Trigonal Hf2ZrNbS8 from first principles

The starting structure is that of HfS2 (P-3m1), with 1/4 of the Hf replaced by Zr and 1/4 of the Hf replaced by Nb in one ordered arrangement.

Structure relaxed by PBE+D3(BJ) in the program VASP.

Computing times, on virtual CPUs of a shared server
Method | k-points | One run
PBE+D3(BJ) (VASP) | 11×11×2 | 3.2 min on 8 CPUs
One run is the wall time to compute the 12-atom cell from scratch, at fixed geometry with those k-points, plus any analysis of its bands, orbitals and charges, which differs between methods.

The density of states is a broadened average over interpolated bands, and can be 20% or more from the value at the Fermi level itself. The formation energy's elemental references include the S8 molecule.

{"space_group": "P-3m1 (No. 164)", "abc_angstrom": [3.541, 3.541, 22.926], "angles": [90, 90, 120], "sites": [["S", "2d", 0.6667, 0.3333, 0.1835], ["S", "2d", 0.3333, 0.6667, 0.0635], ["S", "2d", 0.6667, 0.3333, 0.4344], ["S", "2d", 0.3333, 0.6667, 0.3126], ["Zr", "1b", 0, 0, 0.5], ["Nb", "1a", 0, 0, 0], ["Hf", "2c", 0, 0, 0.2481]]}

Property | PBE+D3(BJ)
Formation energy (eV/atom) | −1.521
Volume per atom (Å³) | 20.74
Density of states within 0.4 eV of E_F (states/eV per atom) | 0.21

It has no band gap in PBE+D3(BJ), and the states at the Fermi level are mainly Nb d.